Relaxed structures from a DFT study of F on O's site in PbTiO3 (P4mm)

They can include metastable forms and reference structures, such as a clean host or a free molecule. Learned potentials proposed many of the starting structures, and made any amorphous part.

A periodic cell (FO35Pb12Ti12, charge +1), relaxed in r2SCAN:
60
Lattice="7.6846 -3.8423 4.4826 3.8423 7.6846 -4.4826 -3.8423 7.6846 4.4826" pbc="T T T"
Pb 3.77 7.619 -4.398
O 3.828 5.752 -2.787
Ti 5.758 5.763 -2.373
O 1.924 5.811 -0.561
O 5.769 5.77 -0.611
O 1.911 9.613 -0.598
O 1.919 1.919 -0.422
Pb 7.676 3.84 0.106
Pb 3.911 3.909 0.059
Pb -0.025 7.711 0.132
Pb 3.802 7.672 0.1
Pb 7.699 7.663 0.098
Pb -0.02 11.489 0.142
Pb 3.811 11.536 0.108
O 1.918 -0.006 1.632
O -0.01 1.925 1.633
O 3.847 1.919 1.616
O 1.919 3.85 1.63
O 5.758 -0.014 1.692
O 7.679 1.911 1.706
O 9.597 3.839 1.69
O 5.758 3.854 1.674
O -0.018 5.767 1.694
O 3.845 5.773 1.661
O 7.682 5.772 1.672
O 1.917 7.687 1.687
O 5.762 7.702 1.667
O 3.857 9.603 1.675
O 1.918 11.518 1.691
Ti 1.921 1.922 1.759
O -0.019 9.597 1.769
Ti 5.761 1.928 2.117
Ti 1.917 5.76 2.114
Ti 5.762 5.782 2.129
Ti 9.597 5.761 2.123
Ti 9.593 1.922 2.163
Ti 1.941 9.6 2.156
Ti 5.762 9.598 2.185
Ti -1.918 9.606 2.262
F 1.93 1.928 3.691
O 5.723 -1.927 3.906
O 5.751 1.937 3.881
O -1.932 5.714 3.913
O 1.939 5.758 3.878
O 5.758 5.766 3.889
O 1.971 9.599 3.911
O 5.768 9.584 3.945
Pb 0.082 7.616 4.546
Pb 7.607 0.08 4.55
Pb 3.886 3.888 4.62
Pb 3.859 7.664 4.626
O 5.749 0.006 6.145
O 0.002 5.747 6.142
O 3.826 1.922 6.166
O 1.921 3.824 6.171
O 5.749 3.862 6.234
O 3.86 5.751 6.232
O 5.753 7.658 6.258
Ti 5.738 1.916 6.639
Ti 1.917 5.743 6.633

A periodic cell (FO35Pb12Ti12, charge +1), relaxed in r2SCAN:
60
Lattice="7.6846 -3.8423 4.4826 3.8423 7.6846 -4.4826 -3.8423 7.6846 4.4826" pbc="T T T"
O 3.867 5.804 -2.82
Ti 5.756 5.638 -2.372
O 1.932 1.91 -0.562
O 5.752 5.725 -0.618
O 1.941 5.774 -0.59
O 1.935 9.597 -0.593
Pb 11.407 3.848 0.017
Pb 7.669 3.838 0.113
Pb -0.034 3.866 0.082
Pb 3.856 3.851 0.093
Pb -0.019 7.685 0.091
Pb 3.848 7.683 0.088
Pb 7.696 7.686 0.111
Pb -0.033 11.502 0.079
Pb 3.859 11.517 0.086
F 1.921 0.006 1.721
O 5.766 0 1.673
O 0.025 1.882 1.665
O 3.815 1.884 1.676
O 7.686 1.915 1.696
O 5.744 3.836 1.687
O 9.598 3.844 1.657
O 1.914 3.873 1.705
O 0.002 5.767 1.689
O 3.84 5.766 1.688
O 7.684 5.758 1.683
O 1.92 7.684 1.672
O 5.764 7.686 1.677
O 0.004 9.594 1.688
O 3.84 9.604 1.681
O 1.913 11.497 1.701
Ti 5.756 1.917 2.132
Ti 9.613 1.924 2.135
Ti 1.918 2.049 2.12
Ti 1.924 5.8 2.141
Ti 5.764 5.766 2.137
Ti 9.612 5.76 2.133
Ti 1.923 9.57 2.137
Ti 5.763 9.604 2.124
O 5.772 -1.932 3.887
O 5.77 1.905 3.892
O 1.911 1.969 3.875
O -1.913 5.782 3.921
O 1.907 5.815 3.904
O 5.783 5.776 3.898
O 1.907 9.562 3.9
O 5.786 9.628 3.889
Pb 0.103 7.684 4.513
Pb 3.865 3.848 4.601
Pb 3.87 7.682 4.599
O 5.771 -0.004 6.17
O 3.845 1.921 6.17
O 5.761 3.842 6.179
O 1.913 3.852 6.16
O -0.025 5.798 6.152
O 3.846 5.769 6.182
O 5.788 7.69 6.176
Ti 5.766 1.927 6.646
Ti 1.913 5.769 6.605
Ti 5.768 5.758 6.646

A periodic cell (FO68Pb23Ti23, charge +1), relaxed in r2SCAN:
115
Lattice="-11.5269 3.8423 0 0 -11.5269 4.4826 -3.8423 7.6846 8.9651" pbc="T T T"
Pb -0.068 -0.066 0.06
O -9.605 3.841 1.631
O -3.841 -1.924 1.688
O -9.607 -0.003 1.684
O -5.762 0.003 1.691
O -1.922 -0.003 1.669
O -11.533 1.921 1.666
O -7.679 1.921 1.672
O -3.844 1.922 1.685
Ti -5.758 -1.917 2.134
Ti -1.923 -1.921 2.137
Ti -9.607 1.922 2.111
Ti -5.761 1.922 2.142
Ti -1.924 1.924 2.114
Ti -9.604 -1.917 2.158
F -9.603 5.763 3.704
O -5.734 -5.765 3.911
O -1.923 -5.76 3.893
O -9.607 -1.893 3.914
O -5.759 -1.919 3.896
O -1.913 -1.909 3.896
O -9.605 1.931 3.868
O -5.77 1.932 3.9
O -1.913 1.921 3.871
O -9.605 -5.762 4.058
Pb -7.611 -7.75 4.548
Pb -3.838 -7.678 4.587
Pb -11.597 -3.768 4.552
Pb -7.61 -3.764 4.555
Pb -3.824 -3.828 4.59
Pb -11.524 0.025 4.584
Pb -7.682 0.019 4.59
Pb -3.843 0.008 4.587
Pb -11.551 3.823 4.585
Pb -7.661 3.818 4.586
Pb -3.84 3.845 4.585
O -11.529 -5.76 6.118
O -7.679 -5.759 6.12
O -9.606 -3.833 6.122
O -5.758 -7.686 6.155
O -1.922 -7.672 6.162
Ti -9.602 -5.758 6.245
O -3.837 -5.753 6.17
O -5.758 -3.828 6.16
O -1.918 -3.832 6.171
O -11.531 -1.91 6.157
O -7.676 -1.91 6.166
O -3.837 -1.908 6.173
O -9.605 0.015 6.165
O -5.758 0.008 6.174
O -11.524 1.936 6.155
O -7.683 1.935 6.168
O -3.833 1.929 6.171
O -13.439 3.847 6.152
O -5.766 3.844 6.154
O -9.602 3.86 6.152
O -11.51 5.766 6.15
O -7.702 5.768 6.151
O -13.439 7.683 6.157
Ti -5.755 -5.754 6.601
Ti -1.92 -5.746 6.627
Ti -9.605 -1.908 6.602
Ti -5.752 -1.907 6.63
Ti -1.919 -1.915 6.628
Ti -9.608 1.935 6.623
Ti -5.753 1.921 6.628
Ti -13.436 5.759 6.62
Ti -5.776 5.763 6.603
Ti -9.608 5.761 6.664
O -5.767 -5.754 8.359
O -13.439 -1.911 8.388
O -9.607 -1.919 8.36
O -5.754 -1.924 8.39
O -13.443 1.928 8.385
O -9.621 1.93 8.381
O -5.755 1.92 8.386
O -13.437 5.748 8.379
O -9.61 5.757 8.42
O -5.773 5.764 8.362
O -13.447 9.578 8.379
Pb -11.552 -3.819 9.067
Pb -7.658 -3.814 9.061
Pb -3.822 -3.827 9.09
Pb -11.535 0.021 9.09
Pb -7.688 0.008 9.066
Pb -3.825 -0.01 9.096
Pb -11.543 3.824 9.103
Pb -7.684 3.837 9.077
Pb -3.843 3.824 9.067
Pb -11.532 7.669 9.076
Pb -7.699 7.688 9.072
O -9.606 -3.859 10.63
O -5.765 -3.838 10.638
O -11.53 -1.922 10.638
O -7.684 -1.925 10.632
O -3.843 -5.759 10.651
O -3.821 -1.924 10.713
O -13.445 0.02 10.712
O -9.607 -0.002 10.654
O -5.761 -0.002 10.656
O -11.546 1.919 10.72
O -7.684 1.918 10.651
O -3.838 1.916 10.659
O -13.448 3.821 10.721
O -9.608 3.837 10.667
O -5.762 3.842 10.651
O -11.531 5.759 10.667
Ti -13.451 -1.922 11.106
Ti -9.603 -1.934 11.082
Ti -5.764 -1.917 11.109
Ti -9.6 1.92 11.12
Ti -5.766 1.926 11.098
Ti -13.447 1.921 11.222
O -9.605 -1.931 12.842
O -5.791 -1.923 12.865

A periodic cell (FO35Pb12Ti12, charge +1), relaxed in HSE06:
60
Lattice="7.6846 -3.8423 4.4826 3.8423 7.6846 -4.4826 -3.8423 7.6846 4.4826" pbc="T T T"
Pb 3.769 7.619 -4.379
O 3.829 5.756 -2.791
Ti 5.76 5.768 -2.367
O 1.923 5.808 -0.593
O 5.771 5.774 -0.647
O 1.916 9.613 -0.632
O 1.918 1.918 -0.437
Pb 7.676 3.84 0.132
Pb 3.912 3.907 0.08
Pb 3.809 7.678 0.133
Pb 7.691 7.667 0.134
Pb 3.819 11.531 0.139
Pb -0.025 7.713 0.161
Pb -0.022 11.49 0.169
O 1.917 0.004 1.627
O 0 1.923 1.631
O 3.837 1.917 1.614
O 1.92 3.842 1.621
O 3.846 5.77 1.648
O 5.756 -0.014 1.683
O 7.678 1.912 1.705
O 9.602 3.84 1.684
O 5.756 3.853 1.664
O -0.016 5.764 1.685
O 7.683 5.772 1.671
O 1.919 7.686 1.678
O 5.762 7.7 1.672
O 3.853 9.602 1.677
O 1.919 11.52 1.684
Ti 1.922 1.924 1.779
O -0.025 9.598 1.767
Ti 5.757 1.929 2.123
Ti 1.92 5.757 2.117
Ti 5.763 5.78 2.142
Ti 9.6 5.763 2.132
Ti 9.593 1.924 2.171
Ti 1.938 9.6 2.164
Ti 5.761 9.597 2.189
Ti -1.92 9.607 2.284
F 1.933 1.929 3.671
O 5.745 1.938 3.845
O 1.94 5.75 3.839
O 5.724 -1.923 3.876
O -1.931 5.715 3.885
O 5.754 5.761 3.86
O 1.966 9.595 3.879
O 5.764 9.583 3.91
Pb 7.607 0.076 4.572
Pb 0.082 7.617 4.567
Pb 3.877 3.881 4.657
Pb 3.86 7.665 4.653
O 5.753 0.007 6.14
O 0.003 5.751 6.133
O 3.828 1.922 6.174
O 1.92 3.827 6.177
O 5.749 3.863 6.235
O 3.86 5.75 6.231
O 5.753 7.656 6.26
Ti 1.918 5.746 6.644
Ti 5.742 1.917 6.653

A periodic cell (FO35Pb12Ti12, net moment 1 μB), relaxed in HSE06:
60
Lattice="7.6846 -3.8423 4.4826 3.8423 7.6846 -4.4826 -3.8423 7.6846 4.4826" pbc="T T T"
Pb 3.819 7.618 -4.346
O 3.822 5.715 -2.791
Ti 5.759 5.748 -2.341
O 1.917 9.613 -0.651
O 5.77 5.744 -0.609
O 1.915 5.822 -0.619
O 1.916 1.914 -0.491
Pb 7.671 3.844 0.124
Pb -0.033 3.916 0.123
Pb 3.867 3.913 0.123
Pb 3.82 7.688 0.123
Pb 7.686 7.675 0.117
Pb 3.83 11.523 0.135
Pb -0.02 7.709 0.152
Pb -0.011 11.495 0.161
O 1.918 -0.123 1.646
O -0.04 1.925 1.627
O 3.879 1.917 1.626
O 1.918 3.967 1.641
O 1.919 7.713 1.647
O 5.76 -0.017 1.693
O 7.679 1.913 1.682
O 9.598 3.834 1.667
O 5.759 3.856 1.67
O -0.024 5.805 1.688
O 3.852 5.809 1.661
O 7.679 5.771 1.652
O 5.777 7.704 1.665
O -0.026 9.597 1.745
O 3.859 9.601 1.679
O 1.92 11.492 1.656
Ti 1.92 1.924 1.812
Ti 5.756 1.929 2.126
Ti 9.59 1.921 2.148
Ti 1.919 5.776 2.142
Ti 5.765 5.783 2.125
Ti 9.603 5.763 2.109
Ti 1.931 9.599 2.157
Ti 5.767 9.598 2.175
F 1.931 1.934 3.827
O 5.759 5.768 3.845
O 5.734 -1.927 3.873
O 5.753 1.944 3.851
O -1.934 5.7 3.86
O 1.94 5.781 3.875
O 1.962 9.592 3.874
O 5.771 9.579 3.896
Pb 3.86 3.871 4.64
Pb 0.039 7.615 4.615
Pb 3.843 7.663 4.644
O 5.75 0.012 6.126
O 3.832 1.922 6.155
O 1.935 3.823 6.175
O 5.735 3.862 6.213
O 0.012 5.712 6.155
O 3.853 5.751 6.211
O 5.738 7.657 6.237
Ti 5.745 1.919 6.628
Ti 1.922 5.744 6.641
Ti 5.76 5.763 6.726

A periodic cell (FO35Pb12Ti12, charge +1), relaxed in DD-RSH-CAM:
60
Lattice="7.6846 -3.8423 4.4826 3.8423 7.6846 -4.4826 -3.8423 7.6846 4.4826" pbc="T T T"
Pb 3.765 7.615 -4.366
O 3.828 5.757 -2.792
Ti 5.759 5.77 -2.37
O 5.771 5.775 -0.663
O 1.924 5.809 -0.607
O 1.918 9.612 -0.648
O 1.918 1.918 -0.44
Pb 7.676 3.84 0.147
Pb -0.082 3.922 0.103
Pb 3.916 3.912 0.092
Pb -0.026 7.714 0.178
Pb 3.809 7.678 0.15
Pb 7.69 7.667 0.153
Pb -0.023 11.489 0.186
Pb 3.819 11.53 0.157
O 1.917 0.008 1.62
O 0.003 1.923 1.624
O 3.834 1.918 1.608
O 1.92 3.839 1.614
O 3.847 5.77 1.648
O 5.756 -0.014 1.682
O 7.677 1.912 1.705
O 9.602 3.84 1.684
O 5.756 3.852 1.663
O -0.016 5.763 1.684
O 7.684 5.772 1.671
O 1.921 7.685 1.678
O 5.762 7.699 1.677
O 3.852 9.602 1.682
O 1.92 11.521 1.684
Ti 1.921 1.924 1.775
O -0.027 9.598 1.771
Ti 5.755 1.928 2.12
Ti 1.92 5.754 2.113
Ti 5.764 5.778 2.14
Ti 9.602 5.762 2.128
Ti 9.592 1.924 2.17
Ti 1.936 9.6 2.163
Ti 5.761 9.597 2.186
Ti -1.921 9.608 2.291
F 1.933 1.929 3.641
O 5.743 1.937 3.829
O 1.939 5.749 3.822
O 5.754 5.759 3.846
O 5.723 -1.922 3.863
O -1.929 5.714 3.873
O 1.966 9.595 3.865
O 5.764 9.584 3.896
Pb 0.086 7.613 4.58
Pb 3.877 3.882 4.677
Pb 3.862 7.664 4.67
O 5.753 0.008 6.141
O 0.003 5.751 6.133
O 3.83 1.923 6.18
O 1.921 3.828 6.181
O 5.749 3.865 6.241
O 3.86 5.75 6.237
O 5.753 7.655 6.264
Ti 1.917 5.746 6.644
Ti 5.743 1.917 6.652

A periodic cell (FO35Pb12Ti12, net moment 1 μB), relaxed in DD-RSH-CAM:
60
Lattice="7.6846 -3.8423 4.4826 3.8423 7.6846 -4.4826 -3.8423 7.6846 4.4826" pbc="T T T"
Pb 3.816 7.617 -4.331
O 3.82 5.715 -2.792
Ti 5.758 5.746 -2.345
O 1.919 9.613 -0.667
O 5.77 5.744 -0.626
O 1.914 5.824 -0.632
O 1.915 1.914 -0.5
Pb 7.671 3.843 0.138
Pb -0.036 3.917 0.138
Pb 3.869 3.913 0.137
Pb 3.817 7.686 0.14
Pb 7.689 7.674 0.136
Pb -0.022 7.709 0.167
Pb -0.012 11.495 0.176
Pb 3.827 11.525 0.152
O 1.918 -0.13 1.636
O -0.046 1.924 1.622
O 3.885 1.918 1.622
O 1.919 3.974 1.631
O 1.92 7.714 1.647
O 5.761 -0.019 1.692
O 7.679 1.912 1.681
O 9.597 3.833 1.668
O 5.762 3.857 1.668
O -0.026 5.805 1.687
O 3.853 5.81 1.66
O 7.68 5.772 1.65
O 5.777 7.705 1.666
O -0.026 9.598 1.747
O 3.859 9.602 1.68
O 1.92 11.491 1.657
Ti 1.92 1.924 1.821
Ti 5.756 1.928 2.122
Ti 9.589 1.92 2.148
Ti 1.919 5.779 2.138
Ti 5.766 5.783 2.122
Ti 9.603 5.762 2.105
Ti -1.925 9.605 2.247
Ti 1.931 9.599 2.157
Ti 5.767 9.599 2.175
F 1.931 1.934 3.813
O 5.752 1.943 3.835
O -1.933 5.699 3.847
O 5.76 5.768 3.828
O 5.73 -1.927 3.86
O 1.94 5.78 3.857
O 1.964 9.592 3.859
O 5.771 9.579 3.883
Pb 0.04 7.615 4.631
Pb 3.864 3.874 4.66
Pb 3.843 7.662 4.659
O 5.749 0.014 6.128
O 3.832 1.924 6.158
O 1.935 3.823 6.176
O 5.736 3.864 6.216
O 0.013 5.712 6.155
O 3.853 5.751 6.215
O 5.739 7.655 6.238
Ti 5.745 1.92 6.628
Ti 1.921 5.744 6.641
